LiMg5O3F5 (R3m)

LiMg5O3F5 was derived from LiCd5O3F5 (R3m; itself made from LiMn5O3F5 by substitution) by replacing Cd by Mg.

How was it computed?
The geometry is from PBEsol (Quantum ESPRESSO, 45 Ry cutoff) under symmetry constraints. Values from the machine-learned potential SevenNet-0 follow a separate relaxation.

Computing times, on virtual CPUs of a shared server
Method | k-points | One run
PBEsol (Quantum ESPRESSO) | 6×6×6 | 1.7 min on 4 CPUs
SevenNet-0 | n/a | under 1 s on 1 CPU
One run is the wall time to compute the 14-atom cell from scratch, at fixed geometry with those k-points, plus any analysis of its bands, orbitals and charges, which differs between methods.

Where are the atoms?
data_LiMg5O3F5
_symmetry_space_group_name_H-M 'R3m'
_symmetry_Int_Tables_number 160
_cell_length_a 6.069
_cell_length_b 6.069
_cell_length_c 14.572
_cell_angle_alpha 90
_cell_angle_beta 90
_cell_angle_gamma 120
loop_
_atom_site_label
_atom_site_fract_x
_atom_site_fract_y
_atom_site_fract_z
Li1 0 0 0.7543
O1 0.3118 0.1559 0.2861
F1 0 0 0.6177
F2 0.0389 0.5194 0.1307
F3 0 0 0.1271
Mg1 0 0 0.9868
Mg2 0.1635 0.327 0.2156
Mg3 0 0 0.3667

Li has 4 F at 1.99 to 2.05 Å.

What is known of its stability?
At 0 K, SevenNet-0 finds no imaginary vibration at the zone centre.

What does the calculation predict?
Band gap (eV): PBEsol gives 3.97
Formation energy (eV/atom): PBEsol gives −3.038, SevenNet-0 gives −3.011
Volume per atom (Å³): PBEsol gives 11.07, SevenNet-0 gives 11.34
Bulk modulus (GPa): SevenNet-0 gives 78

In PBEsol the gap is direct; the valence edge is mainly O p.